Relaxed structures: HfZr2TiO8

Shear strain was applied to HfZr2TiO8 between [010] and [001]. The strain is the decrease of the right angle between them, in hundredths of a radian. Indices refer to the conventional cell of the ordered crystal (P2). Only the atoms relaxed in the strained cells.

HfZr2TiO8 (P2), relaxed in PBEsol+U (SIESTA):
{"group": "P2", "cell": {"a": 5.585, "b": 5.593, "c": 5.893, "beta": 118.14}, "sites": [["Hf", "1c", 0.5, 0.5034, 0], ["O", "2e", 0.2034, 0.2509, 0.9051], ["O", "2e", 0.213, 0.9926, 0.4145], ["O", "2e", 0.2996, 0.5083, 0.5887], ["O", "2e", 0.3047, 0.7484, 0.1083], ["Ti", "1d", 0.5, 0.7501, 0.5], ["Zr", "1a", 0, 0.9951, 0], ["Zr", "1b", 0, 0.251, 0.5]]}

HfZr2TiO8 (P2), +0.75% shear strain between [010] and [001], relaxed in r2SCAN (VASP):
12
Lattice="-0.0098 -2.623 4.9226 5.5874 0.0209 0 0.0221 5.8916 -0.0008" pbc="T T T"
Zr 1.417 2.945 0.006
O 1.426 4.806 0.994
O 5.548 1.901 1.066
O 4.175 -0.142 1.494
O 2.856 2.683 1.489
Hf 2.812 -1.294 2.456
Ti 4.198 1.644 2.466
O 2.854 0.599 3.448
O 4.196 3.451 3.413
O 1.396 -1.52 3.913
O 5.538 1.401 3.87
Zr 5.543 -2.596 4.917

HfZr2TiO8 (P2), +0.75% shear strain between [010] and [001], relaxed in PBEsol (VASP):
12
Lattice="-0.0098 -2.6151 4.9072 5.5698 0.0209 0 0.022 5.8753 0" pbc="T T T"
Zr 1.411 2.937 0.007
O 1.419 4.792 0.989
O 5.532 1.895 1.064
O 4.161 -0.138 1.488
O 2.847 2.675 1.485
Hf 2.803 -1.29 2.449
Ti 4.186 1.64 2.458
O 2.846 0.598 3.439
O 4.185 3.439 3.402
O 1.389 -1.515 3.902
O 5.52 1.398 3.859
Zr 5.526 -2.588 4.902

HfZr2TiO8 (P2), +0.75% shear strain between [010] and [001], relaxed in PBEsol+U (SIESTA):
12
Lattice="-0.0098 -2.6285 4.928 5.5931 0.0209 0 0.0221 5.8936 -0.0063" pbc="T T T"
Zr 1.415 2.946 0.003
O 1.426 4.809 0.988
O 5.563 1.899 1.055
O 4.182 -0.143 1.494
O 2.85 2.688 1.481
Hf 2.81 -1.297 2.459
Ti 4.202 1.643 2.466
O 4.203 3.448 3.413
O 2.848 0.59 3.456
O 1.394 -1.526 3.916
O 5.552 1.399 3.883
Zr 5.556 -2.601 4.922

HfZr2TiO8 (P2), +1.5% shear strain between [010] and [001], relaxed in r2SCAN (VASP):
12
Lattice="-0.0197 -2.623 4.9226 5.5874 0.0419 0 0.0442 5.8916 -0.0008" pbc="T T T"
Zr 1.428 2.944 0.013
O 1.447 4.814 0.985
O 5.559 1.917 1.073
O 4.171 -0.122 1.488
O 2.863 2.69 1.497
Hf 2.807 -1.276 2.451
Ti 4.204 1.654 2.471
O 4.213 3.471 3.405
O 2.858 0.605 3.455
O 1.387 -1.511 3.905
O 5.538 1.417 3.878
Zr 5.533 -2.568 4.911

HfZr2TiO8 (P2), +1.5% shear strain between [010] and [001], relaxed in PBEsol (VASP):
12
Lattice="-0.0196 -2.6151 4.9072 5.5698 0.0418 0 0.0441 5.8753 0" pbc="T T T"
Zr 1.422 2.936 0.013
O 1.441 4.801 0.98
O 5.544 1.911 1.072
O 4.156 -0.118 1.48
O 2.853 2.681 1.494
Hf 2.798 -1.272 2.444
Ti 4.192 1.649 2.463
O 2.851 0.605 3.447
O 4.204 3.46 3.392
O 1.38 -1.506 3.894
O 5.519 1.414 3.868
Zr 5.516 -2.56 4.896

HfZr2TiO8 (P2), +1.5% shear strain between [010] and [001], relaxed in PBEsol+U (SIESTA):
12
Lattice="-0.0197 -2.6285 4.928 5.5931 0.0419 0 0.0443 5.8936 -0.0063" pbc="T T T"
Zr 1.426 2.945 0.01
O 1.449 4.818 0.978
O 5.574 1.916 1.062
O 4.178 -0.123 1.487
O 2.856 2.695 1.49
Hf 2.806 -1.279 2.454
Ti 4.207 1.653 2.471
O 4.22 3.468 3.405
O 2.853 0.596 3.464
O 1.384 -1.517 3.908
O 5.552 1.415 3.891
Zr 5.546 -2.574 4.917

HfZr2TiO8 (P2), +2.25% shear strain between [010] and [001], relaxed in r2SCAN (VASP):
12
Lattice="-0.0295 -2.623 4.9226 5.5874 0.0628 0 0.0663 5.8916 -0.0008" pbc="T T T"
Zr 1.438 2.943 0.019
O 1.469 4.823 0.977
O 5.57 1.933 1.08
O 4.167 -0.102 1.481
O 2.87 2.697 1.506
Hf 2.802 -1.259 2.446
Ti 4.21 1.664 2.475
O 4.231 3.491 3.397
O 2.863 0.612 3.462
O 1.379 -1.503 3.898
O 5.538 1.434 3.886
Zr 5.523 -2.541 4.906

HfZr2TiO8 (P2), +2.25% shear strain between [010] and [001], relaxed in PBEsol (VASP):
12
Lattice="-0.0294 -2.6151 4.9072 5.5698 0.0627 0 0.0661 5.8753 0" pbc="T T T"
Zr 1.433 2.935 0.02
O 1.464 4.809 0.971
O 5.554 1.927 1.078
O 4.152 -0.098 1.473
O 2.858 2.688 1.504
Hf 2.793 -1.255 2.439
Ti 4.198 1.659 2.468
O 4.224 3.481 3.383
O 2.856 0.611 3.454
O 1.372 -1.497 3.887
O 5.518 1.43 3.877
Zr 5.506 -2.533 4.89

HfZr2TiO8 (P2), +2.25% shear strain between [010] and [001], relaxed in PBEsol+U (SIESTA):
12
Lattice="-0.0295 -2.6285 4.928 5.5931 0.0629 -0.0001 0.0664 5.8936 -0.0063" pbc="T T T"
Zr 1.437 2.944 0.016
O 1.472 4.826 0.969
O 5.585 1.931 1.07
O 4.173 -0.103 1.479
O 2.862 2.702 1.499
Hf 2.8 -1.262 2.449
Ti 4.214 1.663 2.476
O 4.24 3.488 3.395
O 2.857 0.603 3.471
O 1.376 -1.508 3.901
O 5.551 1.431 3.9
Zr 5.536 -2.546 4.911
